Relaxed structures: Zn2PI

In a sheet of Zn2PI, a fraction x of the I atoms was replaced by Cl. Every composition used one cell of 12 atoms with 3 of these sites, and the atoms and the in-plane lattice relaxed.

A sheet of Zn6P3I2Cl, relaxed in PBEsol (VASP):
12
Lattice="-5.9745 3.4494 0 0 -6.8987 0 0 0 16.7107" pbc="T T F"
Zn -3.98 -2.301 6.502
Zn 0 -2.296 6.502
Zn -1.994 1.148 6.502
P 0 -6.896 6.552
P -1.989 -3.451 6.552
P -3.986 -0.002 6.552
Zn 0 -6.819 8.799
Zn -1.923 -3.489 8.799
Zn -4.052 -0.04 8.799
Cl 0 -4.599 9.918
I -1.991 -1.15 10.275
I -3.983 2.3 10.275

A sheet of Zn6P3ICl2, relaxed in PBEsol (VASP):
12
Lattice="-5.9241 3.4203 0 0 -6.8406 0 0 0 16.6557" pbc="T T F"
Zn -3.947 -2.279 6.502
Zn -0.003 -2.279 6.502
Zn -1.975 1.137 6.502
P -5.922 -3.419 6.561
P -1.975 -3.423 6.561
P -3.952 0.001 6.561
Zn -1.975 -3.483 8.808
Zn -5.87 -3.389 8.808
Zn -4.003 0.031 8.808
Cl 0 -4.56 9.923
Cl -3.949 2.28 9.923
I -1.975 -1.14 10.3
